Magnetic moments of SmMo2Co10 (Immm)

The starting structure is Materials Project mp-1219301.

Method
VASP relaxed the atoms and the lattice in PBE, with PBE PAW potentials (Co, Mo_pv, Sm_3), a 520 eV cutoff, Gaussian smearing of 0.1 eV and 6×6×6 k-points along the computed cell's own vectors. The spins are collinear and spin–orbit coupling is left out, so no moment has an orbital part. An atom's moment is the part within a sphere round it, so the atoms' moments needn't add up to the cell's. In a test, such moments on V to Ni lay typically 0.2 to 0.4 μB from measured ordered moments. In a test, a search of spin orders like the one below ended with antiparallel spins for three in four known antiferromagnets, and with parallel ones for seven in eight ferromagnets.

Computing times, on virtual CPUs of a shared Intel Xeon server
Method | k-points | Work | Runs | Total CPU time
PBE (VASP) | 6×6×6 | 1 cell of 13 atoms, relaxed | 5 | 26 h
A total includes any relaxation, mostly from another method's geometry, and further runs for band edges, spin states, other properties or references, whose cells and meshes can differ.

The 4f electrons of Sm are frozen in the core, as in Sm³⁺, so no computed moment includes theirs. By Hund's rules the free ion has 0.71 μB, from spin and orbit together, and a crystal's field can lower that. The PBE formation energy is against the pure elements, each relaxed by the same method, and has no fitted corrections. In a test on known compounds, such values lay typically 0.05 eV per atom from measured enthalpies, and over 0.18 in one case of ten. It doesn't show whether the crystal is stable against other compounds.

Results
Net spin moment of the 13-atom cell, without the 4f electrons of Sm: PBE gives 12.47 μB
Formation energy: PBE gives −0.012 eV/atom
Volume: PBE gives 12.86 Å³ per atom

In PBE the state given has parallel spins, and no gap or one of under 0.1 eV. Its spins started with sizes of 2.5 μB on Co. The crystal was first relaxed from a start with parallel spins, and two other patterns of signs were then tried at that geometry. The first state is the one given. The nearest other had antiparallel spins that cancel, and lay 76 meV per atom of Co above it. An order that wasn't tried may lie lower. The relaxation kept the symmetry of the atoms and their starting spins. Any distortions of under 0.02 Å were then averaged out.

Structure
The crystal is orthorhombic (Immm). Its 13-atom cell in fractional coordinates:
a, b, c = 6.42, 6.42, 6.42 Å; α, β, γ = 137.26°, 97.71°, 97.55°
Co 0.2137 0.5 0.7137
Co 0.7863 0.5 0.2863
Co 0.223 0.723 0.5
Co 0.777 0.277 0.5
Co 0 0 0.5
Co 0 0.5 0
Co 0.5 0.5 0.5
Co 0.5 0 0
Co 0.6399 0 0.6399
Co 0.3601 0 0.3601
Mo 0.6406 0.6406 0
Mo 0.3594 0.3594 0
Sm 0 0 0

Spin moments in μB, without the 4f electrons of Sm, in the same order of atoms:
PBE: 1.44 1.44 1.04 1.04 1.29 1.29 1.29 1.29 1.63 1.63 −0.21 −0.21 −0.18

Experiment
The measured saturation moment per atom is 0.7308 μB at 4 K (Zeng et al., 1994; on samples of about this composition whose sites are disordered; it includes the orbital moment).